Computed properties of Cr2WMoN4 (Pmm2)

This crystal was derived from V2WMoN4 (Pmm2; itself made from WN by substitution) by replacing V by Cr.

Method
Structure relaxed by PBEsol in the program VASP. Relaxed separately: the machine-learned potential PET-OMat-S.

Computing times, on virtual CPUs of a shared server
Method | k-points | Work | Runs | Total CPU time
PBEsol (VASP) | 12×6×7 | 5 cells of 8 atoms, relaxed | 34 | 3 h
PET-OMat-S | n/a | 5 cells of 8 atoms, relaxed, some with phonons and elastic constants | 247 | 4.1 min
This crystal was computed as one of a series. A total includes any relaxation, mostly from another method's geometry, and further runs for band edges, spin states, other properties or references, whose cells and meshes can differ.

The density of states is a broadened average over interpolated bands, and can be 20% or more from the value at the Fermi level itself. Bulk Cr2WMoN4 was computed with parallel spins. At its relaxed geometry under PBEsol, the lower of two antiparallel starts ends within 15 meV per magnetic atom, so the true order is left open.

Structure
The crystal is orthorhombic (Pmm2). Its primitive cell in fractional coordinates:
a, b, c = 2.797, 5.422, 4.778 Å; α, β, γ = 90°, 90°, 90°
N 0.5 0.7503 0.1681
N 0.5 0.2497 0.1681
N 0 0.7536 0.6681
N 0 0.2464 0.6681
Cr 0 0 0.998
Cr 0.5 0.5 0.4906
Mo 0 0.5 0.0035
W 0.5 0 0.5021

Stability
At 0 K, PET-OMat-S finds no imaginary vibration in a supercell of 64 atoms.

Properties
Property | Method and value
Formation energy (eV/atom) | PBEsol gives −0.599, PET-OMat-S gives −0.467
Spin moment per atom (μB) | PBEsol gives 0.20
Volume per atom (Å³) | PBEsol gives 9.06, PET-OMat-S gives 9.27
Bulk modulus (GPa) | PET-OMat-S gives 326
Density of states at E_F (states/eV per atom) | PBEsol gives 0.63

It has no band gap in PBEsol, and the states at the Fermi level are mainly Cr d. Local-orbital PBE in the program CP2K has no result, as it didn't converge within the allowed steps.